Orthorhombic ZrNbSiGe from first principles

ZrNbSiGe was derived from ZrTiSiGe (Pmm2; itself made from TiSi by substitution) by replacing Ti by Nb.

Quantum ESPRESSO relaxed the cell in PBEsol, with GBRV 1.5 ultrasoft PBEsol pseudopotentials, cutoffs of 50 Ry for the orbitals and 400 Ry for the density, and Gaussian smearing of 0.1 eV. A copy was also relaxed with the machine-learned potential PET-OMAD-S.

Computing times, on virtual CPUs of a shared server
Method | k-points | One run
PBEsol (Quantum ESPRESSO) | 10×5×9 | 2.2 min on 8 CPUs
PET-OMAD-S | n/a | under 1 s on 1 CPU
One run is the wall time to compute the 8-atom cell from scratch, at fixed geometry with those k-points, plus any analysis of its bands, orbitals and charges, which differs between methods.

A machine-learned potential finds that this structure, once disturbed, distorts and gains at least 16 meV per atom. The density of states is a broadened average over interpolated bands, and can be 20% or more from the value at the Fermi level itself.

The crystal is orthorhombic (Pmmm). Its primitive cell in POSCAR format:
ZrNbSiGe
1.0
3.7372 0 0
0 7.634 0
0 0 4.7546
Si Nb Ge Zr
2 2 2 2
Direct
0 0.7406 0.5508
0 0.2594 0.5508
0 0.5 0.0508
0.5 0.5 0.5508
0.5 0.2574 0.0508
0.5 0.7426 0.0508
0.5 0 0.5508
0 0 0.0508

Property | PBEsol | PET-OMAD-S
Formation energy (eV/atom) | −0.473 | −0.478
Volume per atom (Å³) | 16.96 | 17.02
Density of states at E_F (states/eV per atom) | 0.49 | n/a

It has no band gap in PBEsol, and the states at the Fermi level are mainly Nb d and Zr d.

At 0 K, PET-OMAD-S finds it unstable, with imaginary vibration at the zone centre (down to 52i cm⁻¹).